Relaxed structures: YScCS

In YScCS, one C atom in 8 was replaced by N or Si. All runs used one cell of 32 atoms, in which the atoms and the lattice relaxed.

YScCS (P63mc), relaxed in r2SCAN+D3(BJ)-ATM:
{"group": "P6_3mc", "cell": {"a": 3.571, "c": 12.38}, "sites": [["C", "2a", 0, 0, 0.391], ["S", "2b", "1/3", "2/3", 0.6551], ["Sc", "2b", "1/3", "2/3", 0.2931], ["Y", "2b", "1/3", "2/3", 0.9998]]}

YScCS (P63mc), relaxed in HISS:
{"group": "P6_3mc", "cell": {"a": 3.57, "c": 12.381}, "sites": [["C", "2a", 0, 0, 0.1087], ["S", "2b", "1/3", "2/3", 0.345], ["Sc", "2b", "1/3", "2/3", 0.7063], ["Y", "2b", "1/3", "2/3", 0.0011]]}

N substituting for C in YScCS (P63mc), 1 in 8, relaxed in r2SCAN:
{"group": "P3m1", "cell": {"a": 7.144, "c": 12.378}, "sites": [["C", "1a", 0, 0, 0.8908], ["C", "3d", 0.0011, 0.5005, 0.3907], ["C", "3d", 0.5001, 0.0001, 0.8907], ["N", "1a", 0, 0, 0.3925], ["S", "1b", "1/3", "2/3", 0.1565], ["S", "1c", "2/3", "1/3", 0.6523], ["S", "3d", 0.1659, 0.3319, 0.6537], ["S", "3d", 0.3319, 0.166, 0.1567], ["Sc", "1b", "1/3", "2/3", 0.7934], ["Sc", "1c", "2/3", "1/3", 0.2922], ["Sc", "3d", 0.1684, 0.3368, 0.2937], ["Sc", "3d", 0.3334, 0.1667, 0.7932], ["Y", "1b", "1/3", "2/3", 0.5019], ["Y", "1c", "2/3", "1/3", 0], ["Y", "3d", 0.1665, 0.333, 0.9996], ["Y", "3d", 0.3329, 0.1664, 0.4992]]}

N substituting for C in YScCS (P63mc), 1 in 8, relaxed in PBEsol:
{"group": "P3m1", "cell": {"a": 7.066, "c": 12.26}, "sites": [["C", "1a", 0, 0, 0.8905], ["C", "3d", 0.0009, 0.5005, 0.3905], ["C", "3d", 0.5001, 0.0002, 0.8905], ["N", "1a", 0, 0, 0.3918], ["S", "1b", "1/3", "2/3", 0.1565], ["S", "1c", "2/3", "1/3", 0.6526], ["S", "3d", 0.166, 0.332, 0.654], ["S", "3d", 0.3321, 0.1661, 0.1566], ["Sc", "1b", "1/3", "2/3", 0.7928], ["Sc", "1c", "2/3", "1/3", 0.2919], ["Sc", "3d", 0.1679, 0.3358, 0.2934], ["Sc", "3d", 0.3335, 0.1667, 0.7928], ["Y", "1b", "1/3", "2/3", 0.5023], ["Y", "1c", "2/3", "1/3", 0.0006], ["Y", "3d", 0.1666, 0.3331, 0.0002], ["Y", "3d", 0.3326, 0.1663, 0.4998]]}

N substituting for C in YScCS (P63mc), 1 in 8, relaxed in r2SCAN+D3(BJ)-ATM:
{"group": "P3m1", "cell": {"a": 7.12, "c": 12.337}, "sites": [["C", "1a", 0, 0, 0.8907], ["C", "3d", 0.001, 0.5005, 0.3907], ["C", "3d", 0.5001, 0.0002, 0.8907], ["N", "1a", 0, 0, 0.3922], ["S", "1b", "1/3", "2/3", 0.1565], ["S", "1c", "2/3", "1/3", 0.6524], ["S", "3d", 0.166, 0.3319, 0.6538], ["S", "3d", 0.332, 0.166, 0.1567], ["Sc", "1b", "1/3", "2/3", 0.7932], ["Sc", "1c", "2/3", "1/3", 0.2922], ["Sc", "3d", 0.1683, 0.3366, 0.2936], ["Sc", "3d", 0.3335, 0.1667, 0.7931], ["Y", "1b", "1/3", "2/3", 0.5019], ["Y", "1c", "2/3", "1/3", 0.0002], ["Y", "3d", 0.1665, 0.3331, 0.9997], ["Y", "3d", 0.3329, 0.1664, 0.4993]]}

N substituting for C in YScCS (P63mc), 1 in 8, relaxed in HSE06:
{"group": "P3m1", "cell": {"a": 7.12, "c": 12.353}, "sites": [["C", "1a", 0, 0, 0.8912], ["C", "3d", 0.0007, 0.5004, 0.3906], ["C", "3d", 0.5001, 0.0002, 0.8906], ["N", "1a", 0, 0, 0.3925], ["S", "1b", "1/3", "2/3", 0.1568], ["S", "1c", "2/3", "1/3", 0.6523], ["S", "3d", 0.1655, 0.331, 0.6536], ["S", "3d", 0.3311, 0.1656, 0.1566], ["Sc", "1b", "1/3", "2/3", 0.7935], ["Sc", "1c", "2/3", "1/3", 0.2921], ["Sc", "3d", 0.1681, 0.3362, 0.294], ["Sc", "3d", 0.3332, 0.1666, 0.7936], ["Y", "1b", "1/3", "2/3", 0.5018], ["Y", "1c", "2/3", "1/3", 0.9997], ["Y", "3d", 0.1665, 0.333, 0.9993], ["Y", "3d", 0.3331, 0.1665, 0.499]]}

Si substituting for C in YScCS (P63mc), 1 in 8, relaxed in r2SCAN:
{"group": "P3m1", "cell": {"a": 7.257, "c": 12.499}, "sites": [["C", "1a", 0, 0, 0.8909], ["C", "3d", 0.0002, 0.5001, 0.8914], ["C", "3d", 0.0011, 0.5005, 0.3909], ["S", "1b", "1/3", "2/3", 0.1486], ["S", "1c", "2/3", "1/3", 0.6608], ["S", "3d", 0.1671, 0.3342, 0.6565], ["S", "3d", 0.334, 0.167, 0.1529], ["Sc", "1b", "1/3", "2/3", 0.7941], ["Sc", "1c", "2/3", "1/3", 0.2936], ["Sc", "3d", 0.1789, 0.3579, 0.2873], ["Sc", "3d", 0.3317, 0.1658, 0.795], ["Si", "1a", 0, 0, 0.3867], ["Y", "1b", "1/3", "2/3", 0.4999], ["Y", "1c", "2/3", "1/3", 0.9997], ["Y", "3d", 0.1657, 0.3315, 0.9984], ["Y", "3d", 0.3492, 0.1746, 0.5068]]}

Si substituting for C in YScCS (P63mc), 1 in 8, relaxed in PBEsol:
{"group": "P3m1", "cell": {"a": 7.165, "c": 12.377}, "sites": [["C", "1a", 0, 0, 0.8905], ["C", "3d", 0.0002, 0.5001, 0.8911], ["C", "3d", 0.0007, 0.5003, 0.3904], ["S", "1b", "1/3", "2/3", 0.148], ["S", "1c", "2/3", "1/3", 0.6614], ["S", "3d", 0.167, 0.334, 0.6564], ["S", "3d", 0.3332, 0.1666, 0.1536], ["Sc", "1b", "1/3", "2/3", 0.7937], ["Sc", "1c", "2/3", "1/3", 0.2939], ["Sc", "3d", 0.1794, 0.3587, 0.2857], ["Sc", "3d", 0.3315, 0.1657, 0.7947], ["Si", "1a", 0, 0, 0.3863], ["Y", "1b", "1/3", "2/3", 0.5001], ["Y", "1c", "2/3", "1/3", 0.0003], ["Y", "3d", 0.1656, 0.3313, 0.9988], ["Y", "3d", 0.3498, 0.1749, 0.5086]]}

Si substituting for C in YScCS (P63mc), 1 in 8, relaxed in r2SCAN+D3(BJ)-ATM:
{"group": "P3m1", "cell": {"a": 7.232, "c": 12.457}, "sites": [["C", "1a", 0, 0, 0.8909], ["C", "3d", 0.0002, 0.5001, 0.8913], ["C", "3d", 0.001, 0.5005, 0.3908], ["S", "1b", "1/3", "2/3", 0.1484], ["S", "1c", "2/3", "1/3", 0.661], ["S", "3d", 0.1671, 0.3342, 0.6566], ["S", "3d", 0.3339, 0.1669, 0.153], ["Sc", "1b", "1/3", "2/3", 0.794], ["Sc", "1c", "2/3", "1/3", 0.2936], ["Sc", "3d", 0.1789, 0.3578, 0.2872], ["Sc", "3d", 0.3317, 0.1658, 0.7949], ["Si", "1a", 0, 0, 0.3868], ["Y", "1b", "1/3", "2/3", 0.5], ["Y", "1c", "2/3", "1/3", 0.9998], ["Y", "3d", 0.1657, 0.3315, 0.9985], ["Y", "3d", 0.3492, 0.1746, 0.5069]]}

Si substituting for C in YScCS (P63mc), 1 in 8, relaxed in HSE06:
{"group": "P3m1", "cell": {"a": 7.255, "c": 12.467}, "sites": [["C", "1a", 0, 0, 0.8913], ["C", "3d", 0.0002, 0.5001, 0.8917], ["C", "3d", 0.0013, 0.5007, 0.3911], ["S", "1b", "1/3", "2/3", 0.149], ["S", "1c", "2/3", "1/3", 0.661], ["S", "3d", 0.167, 0.3341, 0.6568], ["S", "3d", 0.3335, 0.1668, 0.1529], ["Sc", "1b", "1/3", "2/3", 0.7944], ["Sc", "1c", "2/3", "1/3", 0.293], ["Sc", "3d", 0.1789, 0.3578, 0.2889], ["Sc", "3d", 0.3318, 0.1659, 0.7952], ["Si", "1a", 0, 0, 0.3876], ["Y", "1b", "1/3", "2/3", 0.5], ["Y", "1c", "2/3", "1/3", 0.9991], ["Y", "3d", 0.1657, 0.3315, 0.9977], ["Y", "3d", 0.3491, 0.1746, 0.5047]]}

Si substituting for C in YScCS (P63mc), 1 in 8, relaxed in HISS:
{"group": "P3m1", "cell": {"a": 7.248, "c": 12.455}, "sites": [["C", "1a", 0, 0, 0.8915], ["C", "3d", 0.0003, 0.5001, 0.8917], ["C", "3d", 0.0016, 0.5008, 0.3913], ["S", "1b", "1/3", "2/3", 0.1491], ["S", "1c", "2/3", "1/3", 0.6606], ["S", "3d", 0.167, 0.3339, 0.6568], ["S", "3d", 0.334, 0.167, 0.1528], ["Sc", "1b", "1/3", "2/3", 0.7946], ["Sc", "1c", "2/3", "1/3", 0.293], ["Sc", "3d", 0.1789, 0.3579, 0.2892], ["Sc", "3d", 0.3319, 0.1659, 0.7954], ["Si", "1a", 0, 0, 0.3872], ["Y", "1b", "1/3", "2/3", 0.4998], ["Y", "1c", "2/3", "1/3", 0.9989], ["Y", "3d", 0.1658, 0.3315, 0.9975], ["Y", "3d", 0.3489, 0.1745, 0.5044]]}
